Relaxed structures: ZrGeO4

In ZrGeO4, every Zr atom was replaced by Si, Ti, Hf or Pb. Each began in the structure of ZrGeO4, and the atoms and the lattice relaxed within its symmetry.

TiGeO4 (Cmmm), relaxed in PBEsol (VASP):
{"group": "Cmmm", "cell": {"a": 6.404, "b": 6.429, "c": 2.894}, "sites": [["Ge", "2c", 0, 0.5, 0.5], ["O", "4h", 0.1993, 0, 0.5], ["O", "4i", 0, 0.309, 0], ["Ti", "2a", 0, 0, 0]]}

PbGeO4 (Cmmm), relaxed in PBEsol (VASP):
{"group": "Cmmm", "cell": {"a": 6.623, "b": 6.752, "c": 3.146}, "sites": [["Ge", "2c", 0, 0.5, 0.5], ["O", "4h", 0.2177, 0, 0.5], ["O", "4i", 0, 0.3238, 0], ["Pb", "2a", 0, 0, 0]]}

PbGeO4 (Cmmm), relaxed in LDA (GPAW):
{"group": "Cmmm", "cell": {"a": 6.56, "b": 6.674, "c": 3.113}, "sites": [["Ge", "2c", 0, 0.5, 0.5], ["O", "4h", 0.2164, 0, 0.5], ["O", "4i", 0, 0.3231, 0], ["Pb", "2a", 0, 0, 0]]}

PbGeO4 (Cmmm), relaxed in r2SCAN (GPAW):
{"group": "Cmmm", "cell": {"a": 6.601, "b": 6.734, "c": 3.123}, "sites": [["Ge", "2c", 0, 0.5, 0.5], ["O", "4h", 0.217, 0, 0.5], ["O", "4i", 0, 0.3233, 0], ["Pb", "2a", 0, 0, 0]]}

TiGeO4 (Cmmm), held on the lattice of ZrGeO4, relaxed in PBEsol (VASP):
{"group": "Cmmm", "cell": {"a": 6.537, "b": 6.678, "c": 3.06}, "sites": [["Ge", "2c", 0, 0.5, 0.5], ["O", "4h", 0.1941, 0, 0.5], ["O", "4i", 0, 0.312, 0], ["Ti", "2a", 0, 0, 0]]}

TiGeO4 (Cmmm), held on the lattice of ZrGeO4, relaxed in LDA (GPAW):
{"group": "Cmmm", "cell": {"a": 6.481, "b": 6.612, "c": 3.028}, "sites": [["Ge", "2c", 0, 0.5, 0.5], ["O", "4h", 0.195, 0, 0.5], ["O", "4i", 0, 0.3115, 0], ["Ti", "2a", 0, 0, 0]]}

TiGeO4 (Cmmm), held on the lattice of ZrGeO4, relaxed in r2SCAN (GPAW):
{"group": "Cmmm", "cell": {"a": 6.523, "b": 6.674, "c": 3.057}, "sites": [["Ge", "2c", 0, 0.5, 0.5], ["O", "4h", 0.1959, 0, 0.5], ["O", "4i", 0, 0.313, 0], ["Ti", "2a", 0, 0, 0]]}
